Relaxed structures: PtPdZn2

Films of PtPdZn2 were cut with (001), (010) or (110) faces. Each has the bulk's composition, and bare surfaces. Indices refer to the conventional cell of the ordered crystal (Cmcm). On the tetragonal axes of the simpler crystal in which Pd and Pt aren't told apart, (001) is of the type {110}, (010) is of the type {110} and (110) is of the type {112}. The in-plane lattice was held at the bulk's, and all atoms relaxed.

The (010) surface of PtPdZn2 (Cmcm), 8.1 Å film, relaxed in PBEsol (GPAW):
16
Lattice="4.0376 0 0 0 6.765 0 0 0 19.0747" pbc="T T F"
Zn 3.028 1.656 6.441
Zn 3.028 5.109 6.441
Pt 1.009 0 6.601
Pd 1.009 3.382 6.566
Zn 1.009 1.697 8.531
Pt 3.028 3.382 8.512
Zn 1.009 5.068 8.531
Pd 3.028 0 8.551
Pd 1.009 0 10.524
Zn 3.028 1.697 10.544
Zn 3.028 5.068 10.544
Pt 1.009 3.382 10.562
Pt 3.028 0 12.474
Pd 3.028 3.382 12.508
Zn 1.009 1.656 12.634
Zn 1.009 5.109 12.634

The (110) surface of PtPdZn2 (Cmcm), 10.4 Å film, relaxed in PBEsol (GPAW):
16
Lattice="4.0376 0 0 0 5.2754 0 0 0 22.0847" pbc="T T F"
Zn 1.009 1.943 6.545
Pt 1.009 4.589 6.708
Zn 3.028 0.404 7.708
Pd 3.028 2.987 7.784
Pd 1.009 1.394 9.107
Zn 1.009 4.022 9.144
Zn 3.028 2.477 10.373
Pt 3.028 5.127 10.379
Zn 1.009 0.922 11.712
Pt 1.009 3.548 11.706
Zn 3.028 4.653 12.941
Pd 3.028 2.006 12.978
Pd 1.009 0.412 14.301
Zn 1.009 2.996 14.376
Pt 3.028 4.086 15.377
Zn 3.028 1.457 15.54
